Relaxed structures: Y6Ag6Al15Ge

A second Ge atom was put on Al sites at different distances from the first, in Ge-doped Y3Ag3Al8. All runs used one cell of 28 atoms, in which the atoms and the lattice relaxed.

Y6Ag6Al15Ge (P1), relaxed in r2SCAN:
28
Lattice="-2.1765 4.92 6.3295 -2.1773 -4.8945 6.3097 8.7123 0.0007 0.0016" pbc="T T T"
Al 2.181 -1.31 2.008
Al 2.173 1.294 2.013
Al 6.539 1.277 2.02
Al 6.532 -1.326 2.058
Y 0.008 -0.003 3.787
Y 4.346 -0.02 3.777
Al 2.17 -2.116 4.629
Al 2.203 2.127 4.623
Al 6.51 2.138 4.6
Al 6.545 -2.103 4.662
Ag 0.005 -1.969 6.324
Ag 4.353 -2.01 6.327
Ag 2.199 -0.003 6.339
Ag 6.516 0.026 6.319
Ag -0.006 1.991 6.316
Ag 4.363 2.01 6.326
Y 2.215 4.909 6.321
Y 6.503 4.917 6.326
Al -2.181 -2.106 8.006
Al 2.183 -2.125 8.044
Al -2.173 2.142 8.016
Al 2.175 2.131 7.974
Y 0.002 0.025 8.86
Y 4.36 0.026 8.855
Al -2.174 -1.285 10.622
Ge 2.178 -1.171 10.625
Al -2.18 1.32 10.635
Al 2.186 1.396 10.579

Y6Ag6Al15Ge (P1), relaxed in PBEsol:
28
Lattice="-2.1643 4.8916 6.2755 -2.1648 -4.8666 6.2562 8.6624 0.0005 0.0014" pbc="T T T"
Al 2.168 -1.3 1.978
Al 6.495 -1.315 2.032
Al 2.16 1.284 1.98
Al 6.502 1.268 1.994
Y 0.009 -0.001 3.749
Y 4.321 -0.019 3.741
Al 2.157 -2.091 4.593
Al 6.508 -2.08 4.624
Al 2.19 2.102 4.58
Al 6.473 2.112 4.565
Ag 4.329 -1.973 6.274
Ag 0.005 -1.925 6.271
Ag 2.19 0 6.282
Ag 6.474 0.025 6.267
Ag -0.005 1.948 6.263
Ag 4.337 1.984 6.27
Y 2.208 4.878 6.265
Y 6.459 4.885 6.271
Al -2.168 -2.082 7.939
Al -2.161 2.116 7.947
Al 2.163 2.108 7.907
Al 2.17 -2.102 7.97
Y 0.004 0.022 8.792
Y 4.332 0.024 8.785
Al -2.163 -1.276 10.546
Ge 2.166 -1.169 10.54
Al 2.174 1.381 10.501
Al -2.167 1.309 10.559

Y3Ag3Al7Ge (Cm), close pair, relaxed in r2SCAN:
{"group": "Cm", "cell": {"a": 13.271, "b": 9.982, "c": 8.635, "beta": 108.98}, "sites": [["Ag", "2a", 0.0004, 0.5, 0.0021], ["Ag", "2a", 0.0048, 0.5, 0.5008], ["Ag", "4b", 0.0002, 0.2966, 0.2503], ["Ag", "4b", 0.004, 0.3023, 0.7518], ["Al", "4b", 0.1349, 0.2789, 0.5664], ["Al", "4b", 0.1352, 0.2851, 0.0683], ["Al", "4b", 0.1562, 0.1293, 0.3257], ["Al", "4b", 0.1592, 0.1308, 0.8319], ["Al", "4b", 0.3421, 0.3689, 0.1713], ["Al", "4b", 0.3642, 0.2115, 0.4323], ["Al", "4b", 0.3649, 0.2125, 0.9324], ["Ge", "4b", 0.3391, 0.3605, 0.6692], ["Y", "2a", 0.2022, 0.5, 0.3547], ["Y", "2a", 0.2028, 0.5, 0.8478], ["Y", "2a", 0.2977, 0, 0.6478], ["Y", "2a", 0.2999, 0, 0.1508], ["Y", "2a", 0.4961, 0.5, 0.5072], ["Y", "2a", 0.4962, 0.5, 0.9897]]}

Y3Ag3Al7Ge (Cm), close pair, relaxed in PBEsol:
{"group": "Cm", "cell": {"a": 13.154, "b": 9.924, "c": 8.588, "beta": 109.04}, "sites": [["Ag", "2a", 0.0005, 0.5, 0.0012], ["Ag", "2a", 0.0045, 0.5, 0.5015], ["Ag", "4b", 0.0002, 0.2999, 0.2503], ["Ag", "4b", 0.0032, 0.3031, 0.7514], ["Al", "4b", 0.1346, 0.2805, 0.5664], ["Al", "4b", 0.135, 0.2864, 0.0681], ["Al", "4b", 0.1552, 0.1294, 0.3255], ["Al", "4b", 0.1587, 0.1307, 0.8314], ["Al", "4b", 0.3433, 0.3691, 0.1719], ["Al", "4b", 0.3645, 0.2107, 0.4326], ["Al", "4b", 0.3654, 0.2117, 0.9324], ["Ge", "4b", 0.3403, 0.3634, 0.6698], ["Y", "2a", 0.2024, 0.5, 0.3548], ["Y", "2a", 0.2028, 0.5, 0.8479], ["Y", "2a", 0.2975, 0, 0.6476], ["Y", "2a", 0.2995, 0, 0.1507], ["Y", "2a", 0.4962, 0.5, 0.5078], ["Y", "2a", 0.4962, 0.5, 0.989]]}

Y3Ag3Al7Ge (P-1), middle pair, relaxed in r2SCAN:
{"group": "P-1", "cell": {"a": 8.258, "b": 8.315, "c": 8.676, "alpha": 74.8, "beta": 74.82, "gamma": 73.35}, "sites": [["Ag", "1e", 0.5, 0.5, 0], ["Ag", "1h", 0.5, 0.5, 0.5], ["Ag", "2i", 0.2907, 0.7067, 0.751], ["Ag", "2i", 0.2928, 0.7054, 0.2503], ["Al", "2i", 0.031, 0.289, 0.1694], ["Al", "2i", 0.1468, 0.5832, 0.566], ["Al", "2i", 0.1475, 0.5807, 0.0702], ["Al", "2i", 0.2966, 0.0286, 0.1682], ["Al", "2i", 0.3014, 0.0241, 0.6686], ["Al", "2i", 0.4138, 0.8463, 0.4344], ["Al", "2i", 0.4143, 0.8466, 0.9354], ["Ge", "2i", 0.0397, 0.2827, 0.6685], ["Y", "1a", 0, 0, 0], ["Y", "1b", 0, 0, 0.5], ["Y", "2i", 0.3031, 0.2996, 0.8483], ["Y", "2i", 0.3041, 0.2965, 0.3504]]}

Y3Ag3Al7Ge (P-1), middle pair, relaxed in PBEsol:
{"group": "P-1", "cell": {"a": 8.196, "b": 8.256, "c": 8.622, "alpha": 74.79, "beta": 74.8, "gamma": 73.49}, "sites": [["Ag", "1e", 0.5, 0.5, 0], ["Ag", "1h", 0.5, 0.5, 0.5], ["Ag", "2i", 0.2943, 0.7028, 0.7509], ["Ag", "2i", 0.2953, 0.7026, 0.2505], ["Al", "2i", 0.03, 0.2877, 0.1699], ["Al", "2i", 0.1471, 0.5813, 0.5663], ["Al", "2i", 0.1487, 0.5792, 0.0703], ["Al", "2i", 0.2953, 0.0278, 0.1687], ["Al", "2i", 0.2994, 0.0231, 0.6694], ["Al", "2i", 0.4156, 0.8454, 0.4342], ["Al", "2i", 0.4159, 0.8452, 0.9354], ["Ge", "2i", 0.0382, 0.2816, 0.6696], ["Y", "1a", 0, 0, 0], ["Y", "1b", 0, 0, 0.5], ["Y", "2i", 0.3021, 0.2991, 0.8484], ["Y", "2i", 0.3028, 0.296, 0.3513]]}

Y3Ag3Al7Ge (P1), far pair, relaxed in r2SCAN:
28
Lattice="-2.1757 4.9319 6.364 -2.1711 -4.8664 6.3149 8.6984 -0.0041 0.0016" pbc="T T T"
Al 2.185 -1.314 1.918
Al 2.172 1.288 2.049
Al 6.515 -1.345 2.077
Al 6.526 1.256 2.065
Y 0.039 -0.038 3.8
Y 4.314 -0.048 3.802
Ge 2.169 -2.126 4.485
Al 2.199 2.14 4.649
Al 6.498 2.155 4.61
Al 6.537 -2.064 4.686
Y 2.225 -4.835 6.303
Y 6.48 -4.843 6.313
Ag 6.491 0.033 6.337
Ag -0.001 1.955 6.308
Ag 4.351 2.036 6.334
Ag -0.034 -1.963 6.387
Ag 4.386 -2.023 6.389
Ag 2.205 -0.039 6.391
Al 2.175 2.138 7.944
Al -2.175 2.156 8.001
Al -2.179 -2.076 8.104
Al 2.186 -2.102 8.172
Y -0.004 0.06 8.883
Y 4.356 0.064 8.878
Al 2.197 1.486 10.579
Al -2.165 -1.211 10.688
Ge 2.163 -1.082 10.676
Al -2.19 1.398 10.652

Y3Ag3Al7Ge (P1), far pair, relaxed in PBEsol:
28
Lattice="-2.1641 4.911 6.2992 -2.1572 -4.8443 6.2502 8.6463 -0.0061 0.0013" pbc="T T T"
Al 2.172 -1.305 1.889
Al 6.477 -1.334 2.046
Al 6.487 1.246 2.036
Al 2.158 1.277 2.011
Y 0.04 -0.036 3.758
Y 4.287 -0.046 3.761
Ge 2.156 -2.097 4.472
Al 6.498 -2.045 4.645
Al 2.185 2.121 4.596
Al 6.46 2.127 4.572
Y 2.22 -4.814 6.235
Y 6.434 -4.826 6.247
Ag -0.002 1.917 6.246
Ag 4.351 -1.992 6.319
Ag -0.022 -1.924 6.317
Ag 2.197 -0.026 6.314
Ag 6.447 0.03 6.277
Ag 4.324 2.014 6.268
Al -2.162 2.135 7.921
Al 2.16 2.119 7.867
Al -2.165 -2.053 8.014
Al 2.172 -2.082 8.057
Y -0.001 0.057 8.802
Y 4.326 0.058 8.792
Al 2.181 1.467 10.483
Al -2.153 -1.202 10.594
Ge 2.154 -1.085 10.57
Al -2.178 1.387 10.554
